Relaxed structures: Mg2Pd3Zn4

Films of Mg2Pd3Zn4 with (010) faces were cut to different thicknesses. Each has the bulk's composition, and bare surfaces. Indices refer to the conventional cell of the ordered crystal (C2/m). The in-plane lattice was held at the bulk's, and all atoms relaxed.

Mg2Pd3Zn4 (C2/m), relaxed in PBEsol (VASP):
{"group": "C2/m", "cell": {"a": 8.972, "b": 3.893, "c": 8.172, "beta": 112.99}, "sites": [["Mg", "4i", 0.1634, 0.5, 0.228], ["Pd", "2a", 0, 0, 0], ["Pd", "4i", 0.1688, 0.5, 0.5692], ["Zn", "4i", 0.0067, 0, 0.3455], ["Zn", "4i", 0.1695, 0.5, 0.8913]]}

The (010) surface of Mg2Pd3Zn4 (C2/m), 3.9 Å film, relaxed in r2SCAN (VASP):
18
Lattice="8.2082 0.037 0 -3.6508 8.2767 0 0 0 14.9603" pbc="T T F"
Mg 2.286 0.443 6.082
Mg 2.271 7.87 6.082
Zn 4.064 3.582 6.257
Zn 0.494 4.732 6.257
Zn -0.333 2.249 6.36
Zn 4.89 6.065 6.36
Pd 1.916 2.783 7.443
Pd -1.825 4.138 7.429
Pd 2.642 5.531 7.443
Pd 0 0 7.531
Pd 4.467 1.393 7.518
Pd 0.09 6.921 7.518
Zn 6.716 1.927 8.6
Zn -2.158 6.387 8.6
Zn 2.319 0.594 8.704
Zn 2.238 7.72 8.704
Mg 4.097 3.732 8.878
Mg 0.46 4.582 8.878

The (010) surface of Mg2Pd3Zn4 (C2/m), 3.9 Å film, relaxed in PBEsol (VASP):
18
Lattice="8.1729 0.0829 0 -3.5887 8.2234 0 0 0 14.9603" pbc="T T F"
Mg 2.281 0.435 6.078
Mg 2.303 7.871 6.078
Zn 4.085 3.585 6.262
Zn 0.499 4.722 6.262
Zn -0.318 2.241 6.365
Zn 4.902 6.065 6.365
Pd 1.936 2.786 7.417
Pd -1.794 4.112 7.427
Pd 2.648 5.521 7.417
Pd 0 0 7.533
Pd 4.443 1.409 7.543
Pd 0.141 6.897 7.543
Zn 6.697 1.954 8.595
Zn -2.113 6.353 8.595
Zn 2.294 0.61 8.699
Zn 2.291 7.696 8.699
Mg 4.098 3.759 8.882
Mg 0.487 4.547 8.882

The (010) surface of Mg2Pd3Zn4 (C2/m), 5.9 Å film, relaxed in r2SCAN (VASP):
27
Lattice="8.2082 0.037 0 -3.6508 8.2767 0 0 0 16.9206" pbc="T T F"
Mg 1.358 1.319 6.357
Mg 3.199 6.994 6.357
Zn 6.706 1.545 6.519
Zn -2.148 6.768 6.519
Pd 4.144 1.428 6.562
Zn 3.61 3.991 6.563
Zn 0.947 4.323 6.563
Pd 0.413 6.886 6.562
Pd -1.825 4.138 6.665
Pd 0 0 8.46
Zn 2.818 0.12 8.46
Zn -0.272 2.741 8.46
Pd 2.282 2.697 8.46
Mg 5.13 2.781 8.46
Mg -0.573 5.533 8.46
Pd 2.276 5.617 8.46
Zn 4.83 5.573 8.46
Zn 1.739 8.194 8.46
Pd -1.825 4.138 10.256
Pd 4.144 1.428 10.358
Zn 6.706 1.545 10.401
Zn 3.61 3.991 10.358
Zn 0.947 4.323 10.358
Zn -2.148 6.768 10.401
Pd 0.413 6.886 10.358
Mg 1.358 1.319 10.564
Mg 3.199 6.994 10.564

The (010) surface of Mg2Pd3Zn4 (C2/m), 5.9 Å film, relaxed in PBEsol (VASP):
27
Lattice="8.1729 0.0829 0 -3.5887 8.2234 0 0 0 16.9206" pbc="T T F"
Mg 1.375 1.324 6.353
Mg 3.209 6.982 6.353
Zn 6.69 1.58 6.525
Zn -2.106 6.726 6.525
Pd 4.136 1.435 6.579
Zn 3.622 4.003 6.578
Zn 0.962 4.303 6.578
Pd 0.448 6.871 6.579
Pd -1.794 4.112 6.666
Pd 0 0 8.46
Zn 2.801 0.129 8.46
Zn -0.253 2.725 8.46
Pd 2.297 2.704 8.46
Mg 5.13 2.803 8.46
Mg -0.545 5.503 8.46
Pd 2.287 5.602 8.46
Zn 4.837 5.582 8.46
Zn 1.783 8.177 8.46
Pd 4.136 1.435 10.342
Zn 3.622 4.003 10.343
Pd -1.794 4.112 10.255
Zn 0.962 4.303 10.343
Pd 0.448 6.871 10.342
Zn 6.69 1.58 10.395
Zn -2.106 6.726 10.395
Mg 1.375 1.324 10.567
Mg 3.209 6.982 10.567

The (010) surface of Mg2Pd3Zn4 (C2/m), 7.8 Å film, relaxed in r2SCAN (VASP):
36
Lattice="8.2082 0.037 0 -3.6508 8.2767 0 0 0 18.8809" pbc="T T F"
Mg 1.476 1.332 6.321
Mg 3.081 6.982 6.321
Zn 6.767 1.577 6.546
Zn 3.668 3.997 6.548
Zn 0.889 4.317 6.548
Zn -2.21 6.737 6.546
Pd 4.232 1.445 6.59
Pd 0.326 6.869 6.59
Pd -1.825 4.138 6.706
Pd 0 0 8.261
Zn 2.836 0.122 8.439
Pd 2.331 2.739 8.397
Pd 2.227 5.574 8.397
Zn 1.721 8.192 8.439
Zn -0.266 2.776 8.472
Zn 4.824 5.537 8.472
Mg 5.151 2.81 8.57
Mg -0.593 5.504 8.57
Mg 1.232 1.365 10.311
Mg 3.325 6.948 10.311
Zn 6.649 1.399 10.409
Zn 3.546 4.054 10.442
Zn 1.011 4.26 10.442
Zn -2.092 6.915 10.409
Pd 4.052 1.436 10.484
Pd 0.505 6.878 10.484
Pd -1.825 4.138 10.62
Pd 0 0 12.175
Zn 2.715 0.178 12.333
Zn -0.385 2.599 12.335
Pd 2.151 2.73 12.291
Pd 2.406 5.583 12.291
Zn 4.942 5.715 12.335
Zn 1.843 8.136 12.333
Mg 4.907 2.844 12.56
Mg -0.349 5.47 12.56

The (010) surface of Mg2Pd3Zn4 (C2/m), 7.8 Å film, relaxed in PBEsol (VASP):
36
Lattice="8.1729 0.0829 0 -3.5887 8.2234 0 0 0 18.8809" pbc="T T F"
Mg 1.492 1.329 6.317
Mg 3.092 6.977 6.317
Zn 6.746 1.614 6.542
Zn -2.162 6.692 6.542
Pd 4.218 1.452 6.611
Zn 3.678 4.009 6.567
Zn 0.906 4.298 6.567
Pd 0.366 6.855 6.611
Pd -1.794 4.112 6.709
Pd 0 0 8.253
Pd 2.341 2.745 8.402
Pd 2.243 5.562 8.402
Zn 2.819 0.127 8.454
Zn -0.252 2.75 8.464
Zn 4.837 5.556 8.464
Zn 1.765 8.179 8.454
Mg 5.149 2.833 8.577
Mg -0.565 5.474 8.577
Mg 1.229 1.362 10.304
Mg 3.355 6.944 10.304
Zn 6.631 1.445 10.417
Zn 3.56 4.067 10.427
Zn 1.025 4.239 10.427
Zn -2.047 6.862 10.417
Pd 4.038 1.45 10.479
Pd 0.547 6.856 10.479
Pd -1.794 4.112 10.628
Pd 0 0 12.172
Zn 2.7 0.186 12.314
Zn -0.367 2.58 12.339
Pd 2.16 2.743 12.27
Pd 2.424 5.563 12.27
Zn 4.951 5.726 12.339
Zn 1.884 8.12 12.314
Mg 4.886 2.865 12.563
Mg -0.302 5.441 12.563
